Orthorhombic RbKCuAs from first principles

The starting structure is a calculated one from the Open Quantum Materials Database.

PBEsol: plane-wave DFT (VASP), gave the structure
HSE06: hybrid DFT (VASP), at the PBEsol geometry
PET-OMat-S: machine-learned potential, relaxed for itself
r2SCAN: meta-GGA DFT (GPAW), relaxed for itself

Computing times, on virtual CPUs of a shared AMD EPYC server
Method | k-points | One run
PBEsol (VASP) | 4×4×4 | not given
r2SCAN (GPAW) | 4×4×4 | 12 min on 6 CPUs
HSE06 (VASP) | 3×3×3 | not given
DD-r2SCANH (VASP) | 3×3×3 | not given
PET-OMat-S | n/a | under 1 s on 1 CPU
One run is the wall time to compute the 8-atom cell from scratch, at fixed geometry with those k-points, plus any analysis of its bands, orbitals and charges, which differs between methods. One run of DD-r2SCANH (VASP) leaves out the run for its permittivity.

The crystal is orthorhombic, Ama2 (No. 40), with a = 5.934 Å, b = 7.569 Å, c = 10.229 Å. Its sites are K 4b (1/4, 0.349, 0.1634); Cu 4a (0, 0, 0.3281); As 4b (3/4, 0.236, 0.3332); Rb 4b (1/4, 0.351, 0.4998).

Property | Method and value
Band gap (eV) | PBEsol gives 1.07, HSE06 gives 1.88, r2SCAN gives 1.41
Formation energy (eV/atom) | PBEsol gives −0.298, PET-OMat-S gives −0.325
Volume per atom (Å³) | PBEsol gives 28.71, PET-OMat-S gives 30.37, r2SCAN gives 29.53
Bulk modulus (GPa) | PBEsol gives 21, r2SCAN gives 22
Harmonic-mean electron mass (m_e) | PBEsol gives 0.269
Shear modulus (GPa) | PBEsol gives 9, r2SCAN gives 9
Debye temperature from elasticity (K) | PBEsol gives 168, r2SCAN gives 167

In PBEsol the gap is nearly direct; the valence edge is mainly Cu d and As p; the conduction edge is mainly Cu d and As s.

At 0 K, PBEsol finds no imaginary vibration at the zone centre, though PET-OMat-S finds almost no stiffness against one strain.